Relaxed structures: Zr4NbC4

In Zr4NbC4, every Nb atom was replaced by Ti, V, Mo or W. Each began in the structure of Zr4NbC4, and the atoms and the lattice relaxed within its symmetry.

Zr4NbC4 (I4/m), relaxed in PBEsol (our DFT code):
{"group": "I4/m", "cell": {"a": 7.27, "c": 4.672}, "sites": [["C", "8h", 0.0943, 0.7074, 0], ["Nb", "2a", 0, 0, 0], ["Zr", "8h", 0.1077, 0.6919, 0.5]]}

Zr4NbC4 (I4/m), relaxed in MS1 (VASP):
{"group": "I4/m", "cell": {"a": 7.323, "c": 4.722}, "sites": [["C", "8h", 0.0942, 0.7079, 0], ["Nb", "2a", 0, 0, 0], ["Zr", "8h", 0.1089, 0.691, 0.5]]}

Zr4NbC4 (I4/m), relaxed in HSE06 (our DFT code):
{"group": "I4/m", "cell": {"a": 7.295, "c": 4.703}, "sites": [["C", "8h", 0.0941, 0.7085, 0], ["Nb", "2a", 0, 0, 0], ["Zr", "8h", 0.109, 0.6905, 0.5]]}

Zr4NbC4 (I4/m), relaxed in HSE12s (our DFT code):
{"group": "I4/m", "cell": {"a": 7.282, "c": 4.711}, "sites": [["C", "8h", 0.0941, 0.7088, 0], ["Nb", "2a", 0, 0, 0], ["Zr", "8h", 0.1089, 0.6905, 0.5]]}

Zr4NbC4 (I4/m), relaxed in vdW-DF-C09 (SIESTA):
{"group": "I4/m", "cell": {"a": 7.281, "c": 4.685}, "sites": [["C", "8h", 0.0945, 0.7069, 0], ["Nb", "2a", 0, 0, 0], ["Zr", "8h", 0.107, 0.6929, 0.5]]}

Zr4TiC4 (I4/m), relaxed in PBEsol (our DFT code):
{"group": "I4/m", "cell": {"a": 7.252, "c": 4.656}, "sites": [["C", "8h", 0.0944, 0.7096, 0], ["Ti", "2a", 0, 0, 0], ["Zr", "8h", 0.108, 0.6919, 0.5]]}

Zr4VC4 (I4/m), spin-polarized, relaxed in PBEsol (our DFT code):
{"group": "I4/m", "cell": {"a": 7.138, "c": 4.677}, "sites": [["C", "8h", 0.0919, 0.7134, 0], ["V", "2a", 0, 0, 0], ["Zr", "8h", 0.1064, 0.6946, 0.5]]}

Zr4WC4 (I4/m), relaxed in PBEsol (our DFT code):
{"group": "I4/m", "cell": {"a": 7.139, "c": 4.707}, "sites": [["C", "8h", 0.0921, 0.711, 0], ["W", "2a", 0, 0, 0], ["Zr", "8h", 0.105, 0.696, 0.5]]}

Zr4WC4 (I4/m), relaxed in MS1 (VASP):
{"group": "I4/m", "cell": {"a": 7.188, "c": 4.75}, "sites": [["C", "8h", 0.0922, 0.7109, 0], ["W", "2a", 0, 0, 0], ["Zr", "8h", 0.1058, 0.6953, 0.5]]}

Zr4WC4 (I4/m), relaxed in HSE06 (our DFT code):
{"group": "I4/m", "cell": {"a": 7.159, "c": 4.739}, "sites": [["C", "8h", 0.092, 0.7117, 0], ["W", "2a", 0, 0, 0], ["Zr", "8h", 0.1058, 0.6947, 0.5]]}

Zr4WC4 (I4/m), relaxed in HSE12s (our DFT code):
{"group": "I4/m", "cell": {"a": 7.153, "c": 4.736}, "sites": [["C", "8h", 0.092, 0.712, 0], ["W", "2a", 0, 0, 0], ["Zr", "8h", 0.1059, 0.6945, 0.5]]}

Zr4WC4 (I4/m), relaxed in vdW-DF-C09 (SIESTA):
{"group": "I4/m", "cell": {"a": 7.157, "c": 4.715}, "sites": [["C", "8h", 0.0924, 0.7104, 0], ["W", "2a", 0, 0, 0], ["Zr", "8h", 0.1043, 0.6967, 0.5]]}
